Relaxed structures: TaMoN

In TaMoN, one N atom in 8 was replaced by C, O or P. All runs used one cell of 24 atoms, in which the atoms and the lattice relaxed.

P substituting for N in TaMoN (P4/nmm), 1 in 8, relaxed in r2SCAN (VASP):
{"group": "I4mm", "cell": {"a": 6.259, "c": 15.788}, "sites": [["Mo", "2a", 0, 0, 0.2916], ["Mo", "2a", 0, 0, 0.7978], ["Mo", "4b", 0, 0.5, 0.2967], ["Mo", "8c", 0.2496, 0.2496, 0.2021], ["N", "2a", 0, 0, 0.9414], ["N", "4b", 0, 0.5, 0.4359], ["N", "8c", 0.2476, 0.2476, 0.0638], ["P", "2a", 0, 0, 0.44], ["Ta", "2a", 0, 0, 0.0869], ["Ta", "2a", 0, 0, 0.5928], ["Ta", "4b", 0, 0.5, 0.0821], ["Ta", "8c", 0.235, 0.235, 0.9142]]}

P substituting for N in TaMoN (P4/nmm), 1 in 8, relaxed in PBE (VASP):
{"group": "I4mm", "cell": {"a": 6.286, "c": 15.813}, "sites": [["Mo", "2a", 0, 0, 0.2916], ["Mo", "2a", 0, 0, 0.7978], ["Mo", "4b", 0, 0.5, 0.2968], ["Mo", "8c", 0.2495, 0.2495, 0.202], ["N", "2a", 0, 0, 0.9409], ["N", "4b", 0, 0.5, 0.4353], ["N", "8c", 0.2481, 0.2481, 0.0642], ["P", "2a", 0, 0, 0.44], ["Ta", "2a", 0, 0, 0.0863], ["Ta", "2a", 0, 0, 0.5928], ["Ta", "4b", 0, 0.5, 0.0812], ["Ta", "8c", 0.2349, 0.2349, 0.9149]]}
